Mo2IrRu5Al4 (I4/mmm)

This crystal was modelled from MoIr3Al2 (P4/mmm) by replacing 83.3% of the Ir by Ru in an ordered pattern.

How was it computed?
The geometry is from r2SCAN (500 eV cutoff) under symmetry constraints. Values from the hybrid HSE06 and PBEsol follow a separate relaxation.

Computing times, on virtual CPUs of a shared AMD EPYC server
Method | k-points | One run
r2SCAN | 8×8×8 | 86 s on 1 CPU
PBEsol | 8×8×8 | 59 s on 1 CPU
HSE06 | 8×8×8 | 62 s on 16 CPUs
One run is the wall time to compute the 12-atom cell from scratch, at fixed geometry with those k-points, plus any analysis of its bands, orbitals and charges, which differs between methods.

HSE06 tends to make a metal's bands too wide and its moments too large, so a GGA is often nearer to measurement. The density of states is a broadened average over interpolated bands, and can be 20% or more from the value at the Fermi level itself.

What does the calculation predict?
Method | Formation energy (eV/atom) | Volume per atom (Å³) | Bulk modulus (GPa) | Density of states within 0.4 eV of E_F (states/eV per atom)
r2SCAN | −0.585 | 13.73 | n/a | 0.44
HSE06 | −0.685 | 13.55 | n/a | 0.34
PBEsol | −0.514 | 13.59 | 252 | 0.48

It has no band gap in r2SCAN, and the states at the Fermi level are mainly Ru d and Mo d. It has none in HSE06 either.

What is known of its stability?
At 0 K, r2SCAN finds no imaginary vibration at the zone centre, though the machine-learned potential PET-OMAD-S finds it unstable, with imaginary vibration in a supercell of 48 atoms (down to 38i cm⁻¹). Its r2SCAN energy of mixing from MoIr3Al2 and MoRu3Al2 in the P4/mmm structure is −25 meV/atom.

Where are the atoms?
The crystal is tetragonal (I4/mmm). Its primitive cell in POSCAR format:
Mo2IrRu5Al4
1.0
-2.9875 2.9875 0
-2.9875 -2.9875 0
2.9875 0 9.2294
Al Mo Ir Ru
4 2 1 5
Direct
0.1704 0.1704 0.3409
0.6704 0.6704 0.3409
0.3296 0.3296 0.6591
0.8296 0.8296 0.6591
0 0 0
0.5 0.5 0
0.25 0.75 0.5
0.75 0.25 0.5
0.0875 0.5875 0.1749
0.5865 0.0865 0.1731
0.4125 0.9125 0.8251
0.9135 0.4135 0.8269